Relaxed structures: Hg8STe7

One point defect at a time was put into Hg8STe7: Hg vacancy (site 1 of 4); Hg interstitial; O interstitial. The perfect cell has 32 atoms. Its lattice was held, and the atoms relaxed.

Hg8STe7 (Fmm2), relaxed in r2SCAN:
{"group": "Fmm2", "cell": {"a": 9.182, "b": 18.36, "c": 12.97}, "sites": [["Hg", "8b", 0.25, 0.25, 0.2455], ["Hg", "8c", 0, 0.1143, 0.4964], ["Hg", "8c", 0, 0.1281, 0.9969], ["Hg", "8d", 0.2319, 0, 0.261], ["S", "4a", 0, 0, 0.3764], ["Te", "4a", 0, 0, 0.8742], ["Te", "8c", 0, 0.2441, 0.3746], ["Te", "16e", 0.2495, 0.1217, 0.1252]]}

Hg8STe7 (Fmm2), relaxed in PBEsol:
{"group": "Fmm2", "cell": {"a": 9.094, "b": 18.181, "c": 12.847}, "sites": [["Hg", "8b", 0.25, 0.25, 0.2457], ["Hg", "8c", 0, 0.1144, 0.4959], ["Hg", "8c", 0, 0.1277, 0.9973], ["Hg", "8d", 0.2317, 0, 0.2608], ["S", "4a", 0, 0, 0.3764], ["Te", "4a", 0, 0, 0.8739], ["Te", "8c", 0, 0.2443, 0.3747], ["Te", "16e", 0.2498, 0.1217, 0.1252]]}

A neutral Hg vacancy (site 1 of 4) in Hg8STe7 (Fmm2), 32-atom cell, relaxed in r2SCAN:
31
Lattice="9.1816 0 0 0 9.1802 -6.4852 0 9.1802 6.4852" pbc="T T T"
S 4.554 9.18 -4.85
Te 0.226 9.18 -4.649
Hg 6.799 9.18 -3.779
Hg 6.876 4.662 -3.162
Hg 6.876 13.698 -3.162
Hg 2.271 4.707 -3.064
Hg 2.271 13.653 -3.064
Te 2.268 7.172 -1.741
Te 2.268 11.188 -1.741
Te 6.853 7.023 -1.63
Te 6.853 11.337 -1.63
Hg 4.476 6.834 -0.034
Hg 0.062 7.026 -0.023
Hg 0.062 11.335 -0.023
Hg 4.476 11.527 -0.034
Hg 4.616 2.043 0.11
Hg 9.17 2.235 0.125
Hg 9.17 16.125 0.125
Hg 4.616 16.318 0.11
Te 4.556 4.513 1.628
Te 0.004 4.674 1.638
S 0.001 9.18 1.585
Te 4.594 9.18 1.637
Te 0.004 13.686 1.638
Te 4.556 13.848 1.628
Hg 2.119 9.18 3.108
Hg 7.087 9.18 3.109
Te 2.291 6.921 4.888
Te 6.907 6.926 4.874
Te 2.291 11.44 4.888
Te 6.907 11.435 4.874

A neutral Hg vacancy (site 1 of 4) in Hg8STe7 (Fmm2), 32-atom cell, relaxed in PBEsol:
31
Lattice="9.0941 0 0 0 9.0907 -6.4236 0 9.0907 6.4236" pbc="T T T"
S 4.535 9.091 -4.798
Te 0.222 9.091 -4.568
Hg 6.721 9.091 -3.596
Hg 6.808 4.598 -3.162
Hg 6.808 13.584 -3.162
Hg 2.251 4.678 -3.048
Hg 2.251 13.503 -3.048
Te 2.228 7.155 -1.767
Te 2.228 11.026 -1.767
Te 2.28 2.251 -1.584
Te 6.783 6.93 -1.608
Te 6.783 11.252 -1.608
Te 2.28 15.93 -1.584
Hg 4.403 6.777 -0.049
Hg 0.07 6.975 -0.011
Hg 0.07 11.206 -0.011
Hg 4.403 11.405 -0.049
Hg 4.586 2.014 0.108
Hg 0.005 2.195 0.131
Hg 0.005 15.986 0.131
Hg 4.586 16.167 0.108
Te 4.504 4.473 1.596
Te 0.01 4.63 1.61
S 0.001 9.091 1.578
Te 4.544 9.091 1.613
Te 0.01 13.551 1.61
Te 4.504 13.708 1.596
Hg 2.101 9.091 3.097
Hg 7.006 9.091 3.084
Te 6.853 6.857 4.829
Te 6.853 11.324 4.829

A neutral Hg interstitial in Hg8STe7 (Fmm2), 32-atom cell, relaxed in r2SCAN:
33
Lattice="9.1816 0 0 0 9.1802 -6.4852 0 9.1802 6.4852" pbc="T T T"
Te 0.026 9.189 -4.773
S 4.842 9.189 -4.693
Hg 2.572 9.189 -3.601
Hg 1.509 4.866 -3.065
Hg 1.509 13.512 -3.065
Hg 6.352 9.189 -2.729
Te 2.326 7.055 -1.589
Te 2.326 11.323 -1.589
Te 6.993 6.802 -1.511
Te 6.993 11.575 -1.511
Hg 0.511 2.063 -0.078
Hg 0.511 16.315 -0.078
Hg 4.665 6.587 0.038
Hg 4.665 11.791 0.038
Hg 5.236 2.392 0.161
Hg 0.175 7.141 0.219
Hg 0.175 11.237 0.219
Hg 5.236 15.986 0.161
Te 8.931 4.536 1.334
Te 8.931 13.842 1.334
Te 4.417 9.189 1.368
Te 4.288 4.4 1.743
S 8.973 9.189 1.671
Te 4.288 13.978 1.743
Hg 1.992 9.189 2.987
Hg 6.547 9.189 3.124
Hg 6.696 4.594 3.167
Hg 6.696 13.783 3.167
Te 2.447 6.739 4.508
Te 2.447 11.638 4.508
Te 7.2 6.923 4.707
Te 7.2 11.454 4.707
Hg 4.154 9.189 5.352

A neutral Hg interstitial in Hg8STe7 (Fmm2), 32-atom cell, relaxed in PBEsol:
33
Lattice="9.0941 0 0 0 9.0907 -6.4236 0 9.0907 6.4236" pbc="T T T"
S 4.629 9.099 -4.779
Te 9.044 9.099 -4.665
Hg 2.492 9.099 -3.453
Hg 1.762 4.72 -3.09
Hg 6.442 9.099 -3.072
Hg 1.762 13.479 -3.09
Te 2.315 6.962 -1.576
Te 2.315 11.236 -1.576
Te 6.872 6.822 -1.547
Te 6.872 11.377 -1.547
Hg 0.222 2.1 -0.033
Hg 0.222 16.099 -0.033
Hg 4.854 2.323 0.147
Hg 4.603 6.64 0.064
Hg 0.087 7.064 0.094
Hg 0.087 11.134 0.094
Hg 4.603 11.558 0.064
Hg 4.854 15.876 0.147
Te 8.933 4.556 1.395
Te 8.933 13.642 1.395
Te 4.473 9.099 1.496
S 9.004 9.099 1.625
Te 4.329 4.452 1.766
Te 4.329 13.747 1.766
Hg 2.012 9.099 3.049
Hg 6.836 9.099 3.061
Hg 6.756 4.502 3.158
Hg 6.756 13.696 3.158
Te 2.366 6.74 4.68
Te 7.007 6.798 4.746
Te 7.007 11.4 4.746
Te 2.366 11.458 4.68
Hg 4.426 9.099 4.934

A neutral O interstitial in Hg8STe7 (Fmm2), 32-atom cell, relaxed in r2SCAN:
33
Lattice="9.1816 0 0 0 9.1802 -6.4852 0 9.1802 6.4852" pbc="T T T"
Te 9.105 9.189 -4.853
S 4.529 9.189 -4.846
Hg 2.257 9.199 -3.305
Hg 6.578 9.181 -3.336
Hg 6.601 4.61 -3.047
Hg 6.594 13.792 -3.043
Te 2.647 6.873 -1.739
Te 2.641 11.514 -1.733
Te 7.148 6.976 -1.633
Te 7.136 11.407 -1.644
Te 6.997 2.265 -1.541
Te 6.994 16.126 -1.533
Hg 0.494 6.934 -0.025
Hg 0.464 11.449 -0.045
Hg 5.002 6.972 0.108
Hg 4.999 11.399 0.108
Hg 4.78 2.124 0.175
Hg 0.232 2.423 0.17
Hg 0.243 15.959 0.167
Hg 4.761 16.25 0.169
S 0.019 9.191 1.267
Te 4.513 4.58 1.589
Te 4.171 9.187 1.623
O 7.688 9.181 1.55
Te 4.514 13.795 1.588
Te 9.035 4.757 1.669
Te 9.037 13.625 1.666
Hg 2.15 4.689 3.259
Hg 1.559 9.212 3.307
Hg 2.152 13.695 3.258
Hg 6.204 9.193 3.48
Te 2.393 6.988 4.892
Te 2.396 11.406 4.904

A neutral O interstitial in Hg8STe7 (Fmm2), 32-atom cell, relaxed in PBEsol:
33
Lattice="9.0941 0 0 0 9.0907 -6.4236 0 9.0907 6.4236" pbc="T T T"
S 4.527 9.097 -4.808
Te 9.065 9.102 -4.742
Hg 2.374 9.103 -3.303
Hg 6.572 9.098 -3.31
Hg 6.705 4.552 -3.081
Hg 6.71 13.625 -3.086
Te 2.557 6.806 -1.7
Te 2.604 11.403 -1.713
Te 7.013 6.9 -1.6
Te 7.029 11.289 -1.594
Te 2.322 2.19 -1.546
Te 6.874 2.251 -1.495
Te 6.88 15.913 -1.48
Hg 0.354 6.916 -0.066
Hg 0.401 11.321 -0.093
Hg 0.123 2.347 0.145
Hg 4.82 6.847 0.074
Hg 4.851 11.352 0.102
Hg 4.613 16.072 0.15
Hg 4.624 2.129 0.158
Hg 0.137 15.855 0.156
S 0.021 9.125 1.254
Te 4.521 4.526 1.623
Te 9.022 4.7 1.635
Te 4.185 9.098 1.62
O 7.607 9.172 1.59
Te 9.023 13.498 1.635
Te 4.514 13.68 1.629
Hg 2.201 4.665 3.234
Hg 1.687 9.112 3.178
Hg 2.198 13.54 3.244
Hg 6.189 9.066 3.504
Te 2.318 6.929 4.864
